Relaxed structures: AlBN2

Hydrostatic pressure was applied to AlBN2. The atoms and the lattice relaxed at each pressure.

AlBN2 (P-4m2), relaxed in r2SCAN (VASP):
{"group": "P-4m2", "cell": {"a": 2.801, "c": 4.112}, "sites": [["Al", "1a", 0, 0, 0], ["B", "1c", 0.5, 0.5, 0.5], ["N", "2g", 0, 0.5, 0.7116]]}

AlBN2 (P-4m2), at 2.5 GPa, relaxed in r2SCAN (VASP):
{"group": "P-4m2", "cell": {"a": 2.792, "c": 4.102}, "sites": [["Al", "1a", 0, 0, 0], ["B", "1c", 0.5, 0.5, 0.5], ["N", "2g", 0, 0.5, 0.7114]]}

AlBN2 (P-4m2), at 2.5 GPa, relaxed in PBEsol (VASP):
{"group": "P-4m2", "cell": {"a": 2.786, "c": 4.116}, "sites": [["Al", "1a", 0, 0, 0], ["B", "1c", 0.5, 0.5, 0.5], ["N", "2g", 0, 0.5, 0.709]]}

AlBN2 (P-4m2), at 2.5 GPa, relaxed in LDA (Quantum ESPRESSO):
{"group": "P-4m2", "cell": {"a": 2.768, "c": 4.092}, "sites": [["Al", "1a", 0, 0, 0], ["B", "1c", 0.5, 0.5, 0.5], ["N", "2g", 0, 0.5, 0.7088]]}

AlBN2 (P-4m2), at 5 GPa, relaxed in r2SCAN (VASP):
{"group": "P-4m2", "cell": {"a": 2.784, "c": 4.092}, "sites": [["Al", "1a", 0, 0, 0], ["B", "1c", 0.5, 0.5, 0.5], ["N", "2g", 0, 0.5, 0.7112]]}

AlBN2 (P-4m2), at 5 GPa, relaxed in PBEsol (VASP):
{"group": "P-4m2", "cell": {"a": 2.777, "c": 4.106}, "sites": [["Al", "1a", 0, 0, 0], ["B", "1c", 0.5, 0.5, 0.5], ["N", "2g", 0, 0.5, 0.7088]]}

AlBN2 (P-4m2), at 5 GPa, relaxed in LDA (Quantum ESPRESSO):
{"group": "P-4m2", "cell": {"a": 2.759, "c": 4.082}, "sites": [["Al", "1a", 0, 0, 0], ["B", "1c", 0.5, 0.5, 0.5], ["N", "2g", 0, 0.5, 0.7087]]}

AlBN2 (P-4m2), at 10 GPa, relaxed in r2SCAN (VASP):
{"group": "P-4m2", "cell": {"a": 2.767, "c": 4.073}, "sites": [["Al", "1a", 0, 0, 0], ["B", "1c", 0.5, 0.5, 0.5], ["N", "2g", 0, 0.5, 0.7109]]}

AlBN2 (P-4m2), at 10 GPa, relaxed in PBEsol (VASP):
{"group": "P-4m2", "cell": {"a": 2.76, "c": 4.087}, "sites": [["Al", "1a", 0, 0, 0], ["B", "1c", 0.5, 0.5, 0.5], ["N", "2g", 0, 0.5, 0.7086]]}

AlBN2 (P-4m2), at 10 GPa, relaxed in LDA (Quantum ESPRESSO):
{"group": "P-4m2", "cell": {"a": 2.743, "c": 4.064}, "sites": [["Al", "1a", 0, 0, 0], ["B", "1c", 0.5, 0.5, 0.5], ["N", "2g", 0, 0.5, 0.7084]]}
